BaZnAl2 (R-3m)

The starting structure is a calculated one from the Alexandria database (agm003168381).

Method
Our DFT code relaxed the cell in r2SCAN, with our DFT code's soft PAW datasets, plane waves to 500 eV, Gaussian smearing of 0.1 eV. That geometry also served for the hybrid HSE06 (our DFT code). A copy was also relaxed with PBEsol (our DFT code) and the machine-learned potential PET-MAD-S 1.6.

Computing times, on virtual CPUs of a shared AMD EPYC server
Method | k-points | One run
r2SCAN (our DFT code) | 11×11×11 | 44 s on 1 CPU
r2SCAN (VASP) | 11×11×11 | not given
PBEsol (our DFT code) | 11×11×11 | 53 s on 1 CPU
OFR2 (VASP) | 11×11×11 | not given
TM (VASP) | 11×11×11 | not given
r2SCAN+D3(BJ)-ATM (our DFT code) | 11×11×11 | 1.9 min on 2 CPUs
HSE06 (our DFT code) | 10×10×10 | 1.8 min on 8 CPUs
PET-MAD-S 1.6 | n/a | under 1 s on 1 CPU
One run is the wall time to compute the 4-atom cell from scratch, at fixed geometry with those k-points, plus any analysis of its bands, orbitals and charges, which differs between methods.

The Fermi velocity is from interpolated bands, which at times puts it 10 to 20% too low. HSE06 tends to make a metal's bands too wide and its moments too large, so a GGA is often nearer to measurement. The density of states is a broadened average over interpolated bands, and can be 20% or more from the value at the Fermi level itself.

Structure
Trigonal, R-3m (No. 166, hexagonal axes), with a = 4.352 Å, c = 19.157 Å
Al 6c (0, 0, 0.2036)
Zn 3b (0, 0, 1/2)
Ba 3a (0, 0, 0)

Stability
At 0 K, PBEsol finds no imaginary vibration at the zone centre.

Properties
Property | Method and value
Formation energy (eV/atom) | r2SCAN gives −0.205, PBEsol gives −0.158, PET-MAD-S 1.6 gives −0.247
Volume per atom (Å³) | r2SCAN gives 26.18, PBEsol gives 25.22, PET-MAD-S 1.6 gives 25.88
Bulk modulus (GPa) | PBEsol gives 43, PET-MAD-S 1.6 gives 42
Density of states at E_F (states/eV per atom) | r2SCAN gives 0.55, HSE06 gives 0.47, PBEsol gives 0.62
Shear modulus (GPa) | PBEsol gives 27, PET-MAD-S 1.6 gives 25
Debye temperature from elasticity (K) | PBEsol gives 285, PET-MAD-S 1.6 gives 274
Highest phonon at Γ (cm⁻¹) | PBEsol gives 255, PET-MAD-S 1.6 gives 257
Mean Fermi velocity (10⁵ m/s) | r2SCAN gives 4.9, HSE06 gives 5.5, PBEsol gives 4.8

It has no band gap in r2SCAN. It has none in HSE06 either.